Relaxed structures: PbGePAs

Hydrostatic pressure was applied to PbGePAs. The atoms and the lattice relaxed at each pressure.

PbGePAs (R3m), at 2 GPa, relaxed in PBE+D3(BJ) (VASP):
{"group": "R3m", "cell": {"a": 3.863, "c": 25.075}, "sites": [["As", "3a", 0, 0, 0.8633], ["Ge", "3a", 0, 0, 0.4861], ["P", "3a", 0, 0, 0.3955], ["Pb", "3a", 0, 0, 0.0052]]}

PbGePAs (R3m), at 4 GPa, relaxed in PBE+D3(BJ) (VASP):
{"group": "R3m", "cell": {"a": 3.799, "c": 24.702}, "sites": [["As", "3a", 0, 0, 0.1349], ["Ge", "3a", 0, 0, 0.5133], ["P", "3a", 0, 0, 0.6047], ["Pb", "3a", 0, 0, 0.9971]]}

PbGePAs (R3m), at 8 GPa, relaxed in PBE+D3(BJ) (VASP):
{"group": "R3m", "cell": {"a": 3.701, "c": 24.271}, "sites": [["As", "3a", 0, 0, 0.1327], ["Ge", "3a", 0, 0, 0.5127], ["P", "3a", 0, 0, 0.6048], ["Pb", "3a", 0, 0, 0.9998]]}
